Crystal record: TiTaCo3Al3 (R-3m)

TiTaCo3Al3 was built from TiNbCo3Al3 (R-3m; itself made from TiCo3 by substitution) by replacing Nb by Ta.

How was it computed?
We optimised the atoms and lattice with plane-wave r2SCAN in VASP, keeping the symmetry. We then ran SCAN (VASP) on the result. For comparison we relaxed it with PBEsol (VASP) and the machine-learned potential MACE-MPA-0.

Computing times, on virtual CPUs of a shared Intel Xeon server
Method | k-points | One run
r2SCAN (VASP) | 9×9×9 | not given
r2SCAN (GPAW) | 9×9×9 | 2.6 min on 8 CPUs
PBEsol (VASP) | 9×9×9 | not given
SCAN (VASP) | 9×9×9 | not given
MACE-MPA-0 | n/a | under 1 s on 1 CPU
One run is the wall time to compute the 8-atom cell from scratch, at fixed geometry with those k-points, plus any analysis of its bands, orbitals and charges, which differs between methods.

The properties listed below are for a state with no moment on Co. The density of states is a broadened average over interpolated bands, and can be 20% or more from the value at the Fermi level itself.

What does the calculation predict?
Property | Method and value
Formation energy (eV/atom) | r2SCAN gives −0.204, PBEsol gives −0.264, MACE-MPA-0 gives −0.219
Volume per atom (Å³) | r2SCAN gives 13.29, PBEsol gives 13.16, MACE-MPA-0 gives 13.55
Bulk modulus (GPa) | MACE-MPA-0 gives 139
Density of states at E_F (states/eV per atom) | r2SCAN gives 0.49, PBEsol gives 0.63, SCAN gives 0.41

It has no band gap in r2SCAN, and the states at the Fermi level are mainly Co d.

What is known of its stability?
At 0 K, MACE-MPA-0 finds it unstable, with imaginary vibration at the zone centre (down to 67i cm⁻¹).

Where are the atoms?
data_TiTaCo3Al3
_symmetry_space_group_name_H-M 'R-3m'
_symmetry_Int_Tables_number 166
_cell_length_a 5.367
_cell_length_b 5.367
_cell_length_c 12.783
_cell_angle_alpha 90
_cell_angle_beta 90
_cell_angle_gamma 120
loop_
_atom_site_label
_atom_site_fract_x
_atom_site_fract_y
_atom_site_fract_z
Al1 0 0.5 0
Ti1 0 0 0
Co1 0 0.5 0.5
Ta1 0 0 0.5